Relaxed structures: HfPtGe2

Biaxial strain was applied to HfPtGe2 in the (001) plane. Positive strain is tensile. Indices refer to the conventional cell of the ordered crystal (Pmn21). The atoms and the rest of the lattice relaxed, so that the only stress is the imposed one.

HfPtGe2 (Pmn21), -2% biaxial strain in the (001) plane, relaxed in r2SCAN (VASP):
{"group": "Pmn2_1", "cell": {"a": 3.728, "b": 5.685, "c": 6.603}, "sites": [["Ge", "2a", 0, 0.4215, 0.0766], ["Ge", "2a", 0, 0.8862, 0.4218], ["Hf", "2a", 0, 0.7794, 0.8216], ["Pt", "2a", 0, 0.2615, 0.6799]]}

HfPtGe2 (Pmn21), -2% biaxial strain in the (001) plane, relaxed in PBE (VASP):
{"group": "Pmn2_1", "cell": {"a": 3.781, "b": 5.727, "c": 6.619}, "sites": [["Ge", "2a", 0, 0.421, 0.0791], ["Ge", "2a", 0, 0.8839, 0.4196], ["Hf", "2a", 0, 0.7815, 0.8241], ["Pt", "2a", 0, 0.2617, 0.6772]]}

HfPtGe2 (Pmn21), -1% biaxial strain in the (001) plane, relaxed in r2SCAN (VASP):
{"group": "Pmn2_1", "cell": {"a": 3.766, "b": 5.743, "c": 6.533}, "sites": [["Ge", "2a", 0, 0.4217, 0.0775], ["Ge", "2a", 0, 0.8867, 0.4192], ["Hf", "2a", 0, 0.7805, 0.8229], ["Pt", "2a", 0, 0.2618, 0.6804]]}

HfPtGe2 (Pmn21), -1% biaxial strain in the (001) plane, relaxed in PBE (VASP):
{"group": "Pmn2_1", "cell": {"a": 3.82, "b": 5.785, "c": 6.542}, "sites": [["Ge", "2a", 0, 0.4208, 0.08], ["Ge", "2a", 0, 0.8846, 0.4166], ["Hf", "2a", 0, 0.7828, 0.8256], ["Pt", "2a", 0, 0.2626, 0.6778]]}

HfPtGe2 (Pmn21), +1% biaxial strain in the (001) plane, relaxed in r2SCAN (VASP):
{"group": "Pmn2_1", "cell": {"a": 3.842, "b": 5.859, "c": 6.395}, "sites": [["Ge", "2a", 0, 0.4224, 0.0797], ["Ge", "2a", 0, 0.8878, 0.4136], ["Hf", "2a", 0, 0.7827, 0.8256], ["Pt", "2a", 0, 0.2618, 0.6811]]}

HfPtGe2 (Pmn21), +1% biaxial strain in the (001) plane, relaxed in PBE (VASP):
{"group": "Pmn2_1", "cell": {"a": 3.897, "b": 5.902, "c": 6.394}, "sites": [["Ge", "2a", 0, 0.4215, 0.0826], ["Ge", "2a", 0, 0.8855, 0.4105], ["Hf", "2a", 0, 0.7855, 0.8287], ["Pt", "2a", 0, 0.2633, 0.6783]]}

HfPtGe2 (Pmn21), +2% biaxial strain in the (001) plane, relaxed in r2SCAN (VASP):
{"group": "Pmn2_1", "cell": {"a": 3.88, "b": 5.917, "c": 6.327}, "sites": [["Ge", "2a", 0, 0.4233, 0.0813], ["Ge", "2a", 0, 0.8882, 0.4103], ["Hf", "2a", 0, 0.7838, 0.8269], ["Pt", "2a", 0, 0.2621, 0.6815]]}

HfPtGe2 (Pmn21), +2% biaxial strain in the (001) plane, relaxed in PBE (VASP):
{"group": "Pmn2_1", "cell": {"a": 3.936, "b": 5.961, "c": 6.32}, "sites": [["Ge", "2a", 0, 0.422, 0.0843], ["Ge", "2a", 0, 0.8857, 0.4069], ["Hf", "2a", 0, 0.7868, 0.8302], ["Pt", "2a", 0, 0.2638, 0.6785]]}

HfPtGe2 (Pmn21), +2% biaxial strain in the (001) plane, other dimensions held, relaxed in r2SCAN (VASP):
{"group": "Pmn2_1", "cell": {"a": 3.88, "b": 5.917, "c": 6.463}, "sites": [["Ge", "2a", 0, 0.4261, 0.0799], ["Ge", "2a", 0, 0.889, 0.4137], ["Hf", "2a", 0, 0.7823, 0.8237], ["Pt", "2a", 0, 0.2592, 0.6827]]}

HfPtGe2 (Pmn21), +2% biaxial strain in the (001) plane, other dimensions held, relaxed in PBE (VASP):
{"group": "Pmn2_1", "cell": {"a": 3.936, "b": 5.961, "c": 6.467}, "sites": [["Ge", "2a", 0, 0.4249, 0.0826], ["Ge", "2a", 0, 0.8862, 0.4108], ["Hf", "2a", 0, 0.7853, 0.8271], ["Pt", "2a", 0, 0.2601, 0.6794]]}
